Relaxed structures: IrRh

In IrRh, every Rh atom was replaced by Cu, Ru or Pt. Each began in the structure of IrRh, and the atoms and the lattice relaxed within its symmetry.

IrRh (I41/amd), relaxed in r2SCAN (our DFT code):
{"group": "I4_1/amd", "origin": 2, "cell": {"a": 3.82, "c": 7.639}, "sites": [["Ir", "4a", 0, 0.25, 0.875], ["Rh", "4b", 0, 0.25, 0.375]]}

IrRh (I41/amd), relaxed in PBEsol (our DFT code):
{"group": "I4_1/amd", "origin": 2, "cell": {"a": 3.803, "c": 7.606}, "sites": [["Ir", "4a", 0, 0.25, 0.875], ["Rh", "4b", 0, 0.25, 0.375]]}

IrRh (I41/amd), relaxed in rev-vdW-DF2 (VASP):
{"group": "I4_1/amd", "origin": 2, "cell": {"a": 3.831, "c": 7.664}, "sites": [["Ir", "4a", 0, 0.25, 0.875], ["Rh", "4b", 0, 0.25, 0.375]]}

IrRh (I41/amd), relaxed in MS-B86bl (VASP):
{"group": "I4_1/amd", "origin": 2, "cell": {"a": 3.805, "c": 7.609}, "sites": [["Ir", "4a", 0, 0.25, 0.875], ["Rh", "4b", 0, 0.25, 0.375]]}

IrRh (I41/amd), relaxed in LAK (VASP):
{"group": "I4_1/amd", "origin": 2, "cell": {"a": 3.873, "c": 7.738}, "sites": [["Ir", "4a", 0, 0.25, 0.875], ["Rh", "4b", 0, 0.25, 0.375]]}

IrCu (I41/amd), relaxed in rev-vdW-DF2 (VASP):
{"group": "I4_1/amd", "origin": 2, "cell": {"a": 3.763, "c": 7.445}, "sites": [["Cu", "4b", 0, 0.25, 0.375], ["Ir", "4a", 0, 0.25, 0.875]]}

IrCu (I41/amd), relaxed in MS-B86bl (VASP):
{"group": "I4_1/amd", "origin": 2, "cell": {"a": 3.733, "c": 7.357}, "sites": [["Cu", "4b", 0, 0.25, 0.375], ["Ir", "4a", 0, 0.25, 0.875]]}

IrCu (I41/amd), relaxed in LAK (VASP):
{"group": "I4_1/amd", "origin": 2, "cell": {"a": 3.8, "c": 7.485}, "sites": [["Cu", "4b", 0, 0.25, 0.375], ["Ir", "4a", 0, 0.25, 0.875]]}

IrRu (I41/amd), relaxed in rev-vdW-DF2 (VASP):
{"group": "I4_1/amd", "origin": 2, "cell": {"a": 3.825, "c": 7.645}, "sites": [["Ir", "4a", 0, 0.25, 0.875], ["Ru", "4b", 0, 0.25, 0.375]]}

IrRu (I41/amd), relaxed in MS-B86bl (VASP):
{"group": "I4_1/amd", "origin": 2, "cell": {"a": 3.799, "c": 7.592}, "sites": [["Ir", "4a", 0, 0.25, 0.875], ["Ru", "4b", 0, 0.25, 0.375]]}

IrRu (I41/amd), relaxed in LAK (VASP):
{"group": "I4_1/amd", "origin": 2, "cell": {"a": 3.855, "c": 7.707}, "sites": [["Ir", "4a", 0, 0.25, 0.875], ["Ru", "4b", 0, 0.25, 0.375]]}

IrPt (I41/amd), relaxed in rev-vdW-DF2 (VASP):
{"group": "I4_1/amd", "origin": 2, "cell": {"a": 3.9, "c": 7.818}, "sites": [["Ir", "4a", 0, 0.25, 0.875], ["Pt", "4b", 0, 0.25, 0.375]]}

IrPt (I41/amd), relaxed in LAK (VASP):
{"group": "I4_1/amd", "origin": 2, "cell": {"a": 3.934, "c": 7.887}, "sites": [["Ir", "4a", 0, 0.25, 0.875], ["Pt", "4b", 0, 0.25, 0.375]]}

IrCu (I41/amd), held on the lattice of IrRh, relaxed in r2SCAN (our DFT code):
{"group": "I4_1/amd", "origin": 2, "cell": {"a": 3.82, "c": 7.639}, "sites": [["Cu", "4b", 0, 0.25, 0.375], ["Ir", "4a", 0, 0.25, 0.875]]}

IrCu (I41/amd), held on the lattice of IrRh, relaxed in PBEsol (our DFT code):
{"group": "I4_1/amd", "origin": 2, "cell": {"a": 3.803, "c": 7.606}, "sites": [["Cu", "4b", 0, 0.25, 0.375], ["Ir", "4a", 0, 0.25, 0.875]]}

IrCu (I41/amd), held on the lattice of IrRh, relaxed in rev-vdW-DF2 (VASP):
{"group": "I4_1/amd", "origin": 2, "cell": {"a": 3.831, "c": 7.664}, "sites": [["Cu", "4b", 0, 0.25, 0.375], ["Ir", "4a", 0, 0.25, 0.875]]}

IrCu (I41/amd), held on the lattice of IrRh, relaxed in MS-B86bl (VASP):
{"group": "I4_1/amd", "origin": 2, "cell": {"a": 3.805, "c": 7.609}, "sites": [["Cu", "4b", 0, 0.25, 0.375], ["Ir", "4a", 0, 0.25, 0.875]]}

IrCu (I41/amd), held on the lattice of IrRh, relaxed in LAK (VASP):
{"group": "I4_1/amd", "origin": 2, "cell": {"a": 3.873, "c": 7.738}, "sites": [["Cu", "4b", 0, 0.25, 0.375], ["Ir", "4a", 0, 0.25, 0.875]]}
